Relaxed structures: C5N4

In C5N4, every N atom was replaced by P, As, Sb or Bi. Each began in the structure of C5N4, and the atoms and the lattice relaxed within its symmetry.

C5N4 (R3c), relaxed in r2SCAN+D3(BJ) (our DFT code):
{"group": "R3c", "cell": {"a": 8.772, "c": 11.4}, "sites": [["C", "6a", 0, 0, 0.127], ["C", "6a", 0, 0, 0.4972], ["C", "18b", 0.0179, 0.1676, 0.1699], ["N", "6a", 0, 0, 0.3965], ["N", "18b", 0.0331, 0.2985, 0.2021]]}

C5N4 (R3c), relaxed in rVV10 (our DFT code):
{"group": "R3c", "cell": {"a": 8.738, "c": 11.417}, "sites": [["C", "6a", 0, 0, 0.1269], ["C", "6a", 0, 0, 0.4965], ["C", "18b", 0.0153, 0.1681, 0.17], ["N", "6a", 0, 0, 0.3952], ["N", "18b", 0.0293, 0.2999, 0.2026]]}

C5P4 (R3c), relaxed in r2SCAN+D3(BJ) (our DFT code):
{"group": "R3c", "cell": {"a": 9.955, "c": 13.578}, "sites": [["C", "6a", 0, 0, 0.0179], ["C", "6a", 0, 0, 0.1269], ["C", "18b", 0.1432, 0.0051, 0.1625], ["P", "6a", 0, 0, 0.4041], ["P", "18b", 0.0497, 0.3762, 0.8667]]}

C5P4 (R3c), relaxed in rVV10 (our DFT code):
{"group": "R3c", "cell": {"a": 9.837, "c": 13.586}, "sites": [["C", "6a", 0, 0, 0.0166], ["C", "6a", 0, 0, 0.1262], ["C", "18b", 0.1462, 0.0064, 0.1623], ["P", "6a", 0, 0, 0.4018], ["P", "18b", 0.045, 0.3713, 0.8683]]}

C5As4 (R3c), relaxed in r2SCAN+D3(BJ) (our DFT code):
{"group": "R3c", "cell": {"a": 10.102, "c": 13.844}, "sites": [["As", "6a", 0, 0, 0.399], ["As", "18b", 0.0411, 0.3739, 0.8698], ["C", "6a", 0, 0, 0.019], ["C", "6a", 0, 0, 0.1259], ["C", "18b", 0.1411, 0.0048, 0.1611]]}

C5As4 (R3c), relaxed in rVV10 (our DFT code):
{"group": "R3c", "cell": {"a": 9.875, "c": 13.868}, "sites": [["As", "6a", 0, 0, 0.3944], ["As", "18b", 0.0015, 0.2998, 0.208], ["C", "6a", 0, 0, 0.0163], ["C", "6a", 0, 0, 0.1235], ["C", "18b", 0.1469, 0.0091, 0.1595]]}

C5Sb4 (R3c), unstable to distortion according to a learned potential, relaxed in rVV10 (our DFT code) (doubtful: two programs disagree under rVV10):
{"group": "R3c", "cell": {"a": 9.066, "c": 14.018}, "sites": [["C", "6a", 0, 0, 0.0102], ["C", "6a", 0, 0, 0.1142], ["C", "18b", 0.1831, 0.0447, 0.1311], ["Sb", "6a", 0, 0, 0.3591], ["Sb", "18b", 0.018, 0.3725, 0.9199]]}

C5Bi4 (R3c), relaxed in rVV10 (our DFT code):
{"group": "R3c", "cell": {"a": 9.195, "c": 14.239}, "sites": [["Bi", "6a", 0, 0, 0.3255], ["Bi", "18b", 0.0056, 0.2803, 0.5404], ["C", "6a", 0, 0, 0.0293], ["C", "6a", 0, 0, 0.1351], ["C", "18b", 0.1802, 0.0849, 0.1752]]}

C5Bi4 (R3c), relaxed in PBEsol+D3(BJ) (VASP) (doubtful: it relaxed to a cell whose proportions differ from the given one's by over 8%):
{"group": "R3c", "cell": {"a": 8.887, "c": 13.559}, "sites": [["Bi", "6a", 0, 0, 0.3325], ["Bi", "18b", 0.0086, 0.2843, 0.537], ["C", "6a", 0, 0, 0.0257], ["C", "6a", 0, 0, 0.1364], ["C", "18b", 0.186, 0.0905, 0.677]]}
